Relaxed structures: PdNiSi4

One point defect at a time was put into PdNiSi4: Pd interstitial; C interstitial. The perfect cell has 24 atoms. Its lattice was held, and the atoms relaxed.

PdNiSi4 (R-3m), relaxed in PBEsol:
{"group": "R-3m", "cell": {"a": 3.938, "c": 19.399}, "sites": [["Ni", "3b", 0, 0, 0.5], ["Pd", "3a", 0, 0, 0], ["Si", "6c", 0, 0, 0.1292], ["Si", "6c", 0, 0, 0.3804]]}

A neutral Pd interstitial in PdNiSi4 (R-3m), 24-atom cell, relaxed in PBEsol:
25
Lattice="7.8764 0 0 3.9382 -6.8212 0 -3.9382 2.2737 -6.4664" pbc="T T T"
Pd 1.857 -1.072 -6.356
Si -1.858 1.074 -5.802
Si -0.009 -2.36 -5.57
Si 3.896 -2.247 -5.559
Si 2.036 1.188 -5.572
Si 7.936 -4.584 -4.193
Si 4.144 -4.53 -4.049
Si 5.997 -1.324 -4.047
Si 2.032 -1.174 -3.934
Pd -1.78 1.028 -3.418
Ni 4.042 -2.333 -3.261
Ni 0.071 -2.386 -3.247
Ni 2.098 1.13 -3.249
Si 2.13 -3.404 -2.585
Si 0.191 -0.112 -2.584
Si 4.012 -0.141 -2.587
Si 5.944 -3.434 -2.43
Ni 8.112 -4.682 -1.912
Si 10.006 -5.775 -0.943
Si 5.959 -5.601 -0.914
Si 7.832 -2.363 -0.912
Si 3.917 -2.259 -0.942
Pd 0.121 -0.072 -0.153
Pd 7.96 -6.764 -0.074
Pd 9.843 -3.509 -0.071

A neutral C interstitial in PdNiSi4 (R-3m), 24-atom cell, relaxed in PBEsol:
25
Lattice="7.8764 0 0 3.9382 -6.8212 0 -3.9382 2.2737 -6.4664" pbc="T T T"
Pd 3.902 -4.457 -6.414
Pd 1.694 -1.413 -6.164
Si -0.204 -2.773 -5.641
Si 1.917 1.024 -5.569
Si -2.01 1.107 -5.562
Si 3.981 -2.236 -5.444
Si 3.972 -4.484 -3.95
Si 6.037 -1.037 -4.013
Si 2.21 -1.043 -3.84
Si 7.848 -4.44 -3.648
Ni 0.258 -2.065 -3.59
Ni 1.985 -5.516 -3.265
Ni 1.934 1.143 -3.262
Ni 4.154 -2.125 -3.149
Si -0.011 0.006 -2.639
Si 2.118 -3.263 -2.534
Si 4.003 0.117 -2.454
C 7.377 -3.271 -2.275
Si 5.59 -3.608 -2.209
Si 9.87 -5.741 -0.952
Si 5.775 -5.835 -0.9
Si 3.987 -2.193 -0.801
Si 7.785 -2.667 -0.63
Pd 7.795 -0.366 -0.25
Pd 2.085 -3.458 -0.051
